Relaxed structures: WSi2

In WSi2, one Si atom in 18 was replaced by Na, Nb or Re. All runs used one cell of 27 atoms, in which the atoms and the lattice relaxed.

Na substituting for Si in WSi2 (P6222), 1 in 18, relaxed in r2SCAN (our DFT code):
27
Lattice="-6.9745 4.0174 -0.016 -6.9745 -4.0174 -0.016 -2.3093 4.0174 6.5417" pbc="T T T"
Na -6.974 -2.707 -0.016
Si -4.684 -1.331 0.01
W -2.426 -0.056 0.007
W -6.974 0.098 -0.016
Si -9.311 1.312 -0.017
Si -6.974 2.674 -0.016
Si -8.125 -0.693 2.139
Si -5.866 3.415 2.122
Si -10.4 0.626 2.164
Si -5.769 0.673 2.172
W -8.124 2 2.173
W -3.482 2.025 2.19
Si -10.521 3.392 2.158
Si -8.123 4.641 2.177
W -12.768 2.042 2.259
W -10.465 2.042 4.235
Si -8.135 0.624 4.332
W -5.801 2.025 4.335
Si -12.712 3.392 4.335
Si -5.858 4.644 4.346
Si -10.489 4.691 4.337
W -8.135 6.017 4.337
Si -8.133 3.324 4.371
Si -3.418 3.415 4.404
Si -11.574 2.686 6.5
W -13.832 3.961 6.502
Si -6.947 5.33 6.526

Na substituting for Si in WSi2 (P6222), 1 in 18, relaxed in PBEsol (our DFT code):
27
Lattice="-6.9635 4.0121 -0.017 -6.9635 -4.0121 -0.017 -2.3048 4.0121 6.535" pbc="T T T"
Na -6.963 -2.702 -0.017
Si -4.681 -1.334 0.007
W -2.42 -0.057 0.006
W -6.963 0.098 -0.017
Si -9.295 1.311 -0.019
Si -6.963 2.679 -0.017
Si -8.112 -0.689 2.139
Si -5.851 3.407 2.124
Si -10.387 0.628 2.158
Si -5.763 0.672 2.169
W -8.111 1.996 2.17
W -3.477 2.021 2.186
Si -10.502 3.384 2.153
Si -8.108 4.638 2.169
W -12.747 2.039 2.253
W -10.448 2.039 4.231
Si -8.123 0.626 4.332
W -5.791 2.021 4.332
Si -12.693 3.384 4.331
Si -5.844 4.64 4.343
Si -10.469 4.684 4.332
W -8.121 6.008 4.331
Si -8.12 3.323 4.362
Si -3.417 3.407 4.394
Si -11.551 2.678 6.494
W -13.811 3.956 6.495
Si -6.937 5.323 6.52

Na substituting for Si in WSi2 (P6222), 1 in 18, relaxed in BEEF-vdW (VASP):
27
Lattice="-7.0132 4.0417 -0.0164 -7.0132 -4.0417 -0.0164 -2.3219 4.0417 6.573" pbc="T T T"
Na -7.013 -2.72 -0.016
Si -4.713 -1.339 0.009
W -2.44 -0.058 0.008
W -7.013 0.101 -0.016
Si -9.362 1.318 -0.017
Si -7.013 2.696 -0.016
Si -5.898 3.434 2.135
Si -8.173 -0.695 2.151
Si -10.457 0.63 2.172
Si -5.8 0.676 2.183
W -8.168 2.01 2.184
W -3.503 2.037 2.2
Si -10.581 3.413 2.167
Si -8.166 4.666 2.189
W -12.838 2.056 2.272
W -10.523 2.056 4.252
Si -8.182 0.624 4.352
W -5.832 2.037 4.357
Si -8.175 3.347 4.389
Si -12.78 3.413 4.357
Si -3.438 3.434 4.421
Si -10.549 4.718 4.358
Si -5.891 4.672 4.368
W -8.18 6.052 4.356
Si -11.635 2.702 6.531
W -13.908 3.984 6.532
Si -6.986 5.36 6.557

Na substituting for Si in WSi2 (P6222), 1 in 18, relaxed in r2SCAN+rVV10 (our DFT code):
27
Lattice="-6.9613 4.01 -0.0156 -6.9613 -4.01 -0.0156 -2.3053 4.01 6.533" pbc="T T T"
Na -6.961 -2.701 -0.016
Si -4.676 -1.329 0.01
W -2.42 -0.056 0.008
W -6.961 0.097 -0.016
Si -9.292 1.309 -0.016
Si -6.961 2.672 -0.016
Si -8.11 -0.691 2.137
Si -5.854 3.408 2.12
Si -10.382 0.626 2.161
Si -5.759 0.672 2.17
W -8.108 1.995 2.171
W -3.476 2.02 2.187
Si -10.5 3.384 2.156
Si -8.107 4.634 2.173
W -12.744 2.038 2.254
W -10.445 2.038 4.232
Si -8.121 0.624 4.328
W -5.79 2.02 4.331
Si -12.689 3.384 4.33
Si -5.846 4.636 4.341
Si -10.469 4.682 4.332
W -8.12 6.005 4.331
Si -8.117 3.319 4.365
Si -3.413 3.408 4.397
Si -11.552 2.681 6.492
W -13.808 3.954 6.494
Si -6.936 5.319 6.518

Na substituting for Si in WSi2 (P6222), 1 in 18, relaxed in HSE06 (our DFT code):
27
Lattice="-6.9698 4.0135 -0.0153 -6.9698 -4.0135 -0.0153 -2.3085 4.0135 6.5214" pbc="T T T"
Na -6.97 -2.705 -0.015
Si -4.687 -1.335 0.005
W -2.426 -0.057 0.01
W -6.97 0.1 -0.015
Si -9.305 1.313 -0.016
Si -6.97 2.676 -0.015
Si -8.122 -0.687 2.139
Si -5.858 3.412 2.118
Si -10.396 0.625 2.157
Si -5.766 0.671 2.166
W -8.117 1.997 2.169
W -3.481 2.023 2.189
Si -10.516 3.387 2.151
Si -8.114 4.636 2.164
W -12.762 2.041 2.256
W -10.456 2.041 4.22
Si -8.134 0.623 4.327
W -5.798 2.023 4.317
Si -12.702 3.387 4.324
Si -5.852 4.638 4.333
Si -10.482 4.685 4.325
W -8.131 6.011 4.322
Si -8.126 3.327 4.352
Si -3.42 3.412 4.388
Si -11.561 2.679 6.486
W -13.822 3.956 6.481
Si -6.943 5.326 6.506

Nb substituting for Si in WSi2 (P6222), 1 in 18, relaxed in r2SCAN (our DFT code):
27
Lattice="-6.9309 4.0096 -0.0231 -6.9309 -4.0096 -0.0231 -2.2881 4.0096 6.638" pbc="T T T"
Nb -6.931 -2.571 -0.023
Si -4.609 -1.308 0.025
W -11.51 -0.029 -0.035
W -6.931 0.082 -0.023
Si -4.621 1.313 -0.011
Si -6.931 2.736 -0.023
Si -8.078 -0.723 2.166
Si -10.335 0.613 2.183
Si -5.743 0.677 2.205
W -8.071 1.98 2.191
W -3.466 2.014 2.208
Si -10.431 3.385 2.17
Si -5.824 3.359 2.172
Si -8.084 4.622 2.228
W -12.688 2.017 2.279
W -10.393 2.017 4.29
Si -8.066 0.613 4.364
W -5.753 2.014 4.407
Si -8.072 3.286 4.426
Si -12.65 3.385 4.398
Si -3.395 3.359 4.443
Si -5.815 4.623 4.409
Si -10.407 4.687 4.387
W -8.079 5.99 4.401
Si -11.541 2.701 6.567
W -4.639 3.98 6.626
Si -11.529 5.323 6.603

Nb substituting for Si in WSi2 (P6222), 1 in 18, relaxed in PBEsol (our DFT code):
27
Lattice="-6.9212 4.0058 -0.0217 -6.9212 -4.0058 -0.0217 -2.2862 4.0058 6.6264" pbc="T T T"
Nb -6.921 -2.577 -0.022
Si -4.612 -1.312 0.022
W -11.497 -0.028 -0.035
W -6.921 0.082 -0.022
Si -4.615 1.313 -0.011
Si -6.921 2.733 -0.022
Si -8.068 -0.718 2.165
Si -10.326 0.616 2.179
Si -5.738 0.676 2.202
W -8.061 1.977 2.191
W -3.465 2.014 2.202
Si -10.417 3.38 2.167
Si -5.812 3.355 2.172
Si -8.071 4.62 2.219
W -12.673 2.016 2.276
W -10.377 2.016 4.285
Si -8.058 0.614 4.364
W -5.743 2.014 4.403
Si -8.06 3.288 4.418
Si -12.633 3.38 4.395
Si -3.395 3.355 4.433
Si -5.803 4.622 4.404
Si -10.39 4.682 4.381
W -8.068 5.983 4.392
Si -11.517 2.694 6.561
W -4.631 3.977 6.618
Si -11.513 5.318 6.594

Nb substituting for Si in WSi2 (P6222), 1 in 18, relaxed in BEEF-vdW (VASP):
27
Lattice="-6.9699 4.036 -0.023 -6.9699 -4.036 -0.023 -2.3012 4.036 6.6612" pbc="T T T"
Nb -6.97 -2.594 -0.023
Si -4.646 -1.318 0.023
W -11.577 -0.031 -0.038
W -2.363 -0.031 -0.008
W -6.97 0.084 -0.023
Si -4.647 1.319 -0.013
Si -6.97 2.758 -0.023
Si -8.126 -0.725 2.175
Si -10.394 0.618 2.188
Si -5.775 0.68 2.213
W -8.116 1.992 2.2
W -3.488 2.03 2.213
Si -10.495 3.41 2.176
Si -5.857 3.382 2.181
Si -8.125 4.65 2.232
W -12.761 2.033 2.293
W -10.45 2.033 4.3
Si -8.116 0.614 4.383
W -5.783 2.03 4.426
Si -8.115 3.311 4.441
Si -12.716 3.41 4.417
Si -10.466 4.716 4.403
Si -5.847 4.654 4.427
W -8.125 6.028 4.415
Si -3.414 3.382 4.457
Si -11.595 2.718 6.592
Si -11.594 5.355 6.628

Nb substituting for Si in WSi2 (P6222), 1 in 18, relaxed in r2SCAN+rVV10 (our DFT code):
27
Lattice="-6.9179 4.0023 -0.0234 -6.9179 -4.0023 -0.0234 -2.2835 4.0023 6.6292" pbc="T T T"
Nb -6.918 -2.565 -0.023
Si -4.6 -1.306 0.025
W -11.489 -0.029 -0.033
W -6.918 0.084 -0.023
Si -4.612 1.312 -0.011
Si -6.918 2.731 -0.023
Si -8.063 -0.721 2.162
Si -10.316 0.612 2.179
Si -5.732 0.674 2.201
W -8.057 1.977 2.187
W -3.459 2.01 2.205
Si -10.409 3.377 2.167
Si -5.813 3.352 2.169
Si -8.069 4.614 2.224
W -12.663 2.013 2.274
W -10.374 2.013 4.285
Si -8.05 0.611 4.359
W -5.743 2.01 4.4
Si -8.056 3.281 4.42
Si -12.628 3.377 4.392
Si -3.388 3.352 4.437
Si -5.804 4.614 4.403
Si -10.388 4.677 4.381
W -8.063 5.979 4.395
Si -11.52 2.697 6.558
W -4.63 3.973 6.616
Si -11.507 5.314 6.593

Nb substituting for Si in WSi2 (P6222), 1 in 18, relaxed in HSE06 (our DFT code):
27
Lattice="-6.9193 4.0045 -0.0275 -6.9193 -4.0045 -0.0275 -2.2801 4.0045 6.6282" pbc="T T T"
Nb -6.919 -2.528 -0.027
Si -4.596 -1.297 0.021
W -11.498 -0.023 -0.034
W -6.919 0.081 -0.027
Si -4.613 1.31 -0.016
Si -6.919 2.757 -0.027
Si -8.061 -0.727 2.164
Si -10.314 0.612 2.175
Si -5.728 0.677 2.199
W -8.051 1.976 2.177
W -3.453 2.004 2.199
Si -5.811 3.34 2.173
Si -10.407 3.371 2.161
Si -8.066 4.617 2.218
W -12.668 2.006 2.265
W -10.37 2.006 4.281
Si -8.052 0.613 4.356
W -5.746 2.004 4.402
Si -8.057 3.278 4.409
Si -3.389 3.34 4.427
Si -12.631 3.371 4.385
Si -5.805 4.616 4.398
Si -10.391 4.682 4.374
W -8.068 5.981 4.396
Si -11.522 2.708 6.552
W -4.621 3.982 6.607
Si -11.506 5.314 6.589

Re substituting for Si in WSi2 (P6222), 1 in 18, relaxed in r2SCAN (our DFT code):
27
Lattice="-6.9444 4.0175 -0.027 -6.9444 -4.0175 -0.027 -2.2887 4.0175 6.5541" pbc="T T T"
Re -6.944 -2.653 -0.027
Si -9.183 -1.354 -0.027
W -11.522 -0.051 -0.007
W -6.944 0.078 -0.027
Si -4.624 1.301 -0.011
Si -6.944 2.82 -0.027
Si -10.456 3.393 2.11
Si -5.835 3.367 2.148
Si -8.065 4.659 2.11
Si -8.1 -0.675 2.16
Si -10.358 0.619 2.156
Si -5.757 0.662 2.174
W -12.707 2.035 2.232
W -8.101 1.992 2.163
W -3.459 2.01 2.183
W -10.414 2.035 4.241
W -5.774 2.01 4.345
Si -8.077 3.342 4.34
Si -5.82 4.637 4.344
Si -10.421 4.679 4.326
W -8.076 6.01 4.337
Si -8.113 0.641 4.39
Si -12.666 3.393 4.363
Si -3.398 3.367 4.379
Si -6.995 2.664 6.527
W -4.655 3.967 6.507
Si -11.553 5.319 6.511

Re substituting for Si in WSi2 (P6222), 1 in 18, relaxed in PBEsol (our DFT code):
27
Lattice="-6.9308 4.0148 -0.0255 -6.9308 -4.0148 -0.0255 -2.2856 4.0148 6.55" pbc="T T T"
Re -6.931 -2.657 -0.026
Si -9.155 -1.354 -0.026
W -11.505 -0.049 -0.01
W -6.931 0.083 -0.026
Si -4.617 1.303 -0.011
Si -6.931 2.807 -0.026
Si -10.437 3.388 2.11
Si -8.047 4.657 2.113
Si -8.083 -0.671 2.161
Si -10.344 0.623 2.151
Si -5.749 0.661 2.175
W -12.686 2.03 2.235
W -8.084 1.989 2.167
W -3.456 2.011 2.177
Si -5.819 3.362 2.154
W -10.392 2.03 4.238
W -5.76 2.011 4.348
Si -8.064 3.344 4.338
Si -5.803 4.638 4.348
Si -10.398 4.676 4.324
W -8.063 6.004 4.331
Si -8.1 0.642 4.386
Si -12.641 3.388 4.364
Si -3.397 3.362 4.37
Si -6.992 2.661 6.525
W -4.642 3.966 6.509
Si -11.531 5.317 6.51

Re substituting for Si in WSi2 (P6222), 1 in 18, relaxed in BEEF-vdW (VASP):
27
Lattice="-6.9822 4.0444 -0.0269 -6.9822 -4.0444 -0.0269 -2.3014 4.0444 6.5838" pbc="T T T"
Re -6.982 -2.679 -0.027
Si -9.223 -1.36 -0.027
W -11.587 -0.053 -0.011
W -6.982 0.087 -0.027
Si -4.649 1.309 -0.013
Si -6.982 2.828 -0.027
Si -10.518 3.416 2.118
Si -8.107 4.687 2.127
Si -8.144 -0.675 2.169
Si -10.415 0.624 2.161
Si -5.787 0.665 2.185
W -12.778 2.047 2.248
W -8.144 2.005 2.177
W -3.48 2.025 2.189
Si -5.867 3.39 2.163
W -10.47 2.047 4.255
Si -10.478 4.71 4.345
Si -8.159 0.642 4.403
W -5.804 2.025 4.368
Si -12.73 3.416 4.385
Si -8.121 3.369 4.361
Si -3.416 3.39 4.394
Si -5.85 4.669 4.369
W -8.122 6.05 4.353
W -4.679 3.992 6.541
Si -11.617 5.354 6.543
Si -7.043 2.685 6.557

Re substituting for Si in WSi2 (P6222), 1 in 18, relaxed in r2SCAN+rVV10 (our DFT code):
27
Lattice="-6.9312 4.0103 -0.0267 -6.9312 -4.0103 -0.0267 -2.2846 4.0103 6.5452" pbc="T T T"
Re -6.931 -2.65 -0.027
Si -9.166 -1.35 -0.026
W -11.501 -0.051 -0.007
W -6.931 0.078 -0.027
Si -4.615 1.299 -0.011
Si -6.931 2.811 -0.027
Si -10.436 3.386 2.108
Si -5.824 3.361 2.146
Si -8.05 4.65 2.109
Si -8.085 -0.674 2.156
Si -10.339 0.619 2.153
Si -5.746 0.661 2.171
W -12.683 2.03 2.227
W -8.086 1.989 2.161
W -3.453 2.006 2.179
W -10.396 2.03 4.238
W -5.763 2.006 4.34
Si -8.062 3.336 4.335
Si -5.808 4.63 4.339
Si -10.402 4.671 4.321
W -8.061 5.999 4.33
Si -8.098 0.639 4.383
Si -12.643 3.386 4.357
Si -3.392 3.361 4.372
Si -6.981 2.66 6.518
W -4.646 3.96 6.499
Si -11.532 5.31 6.503
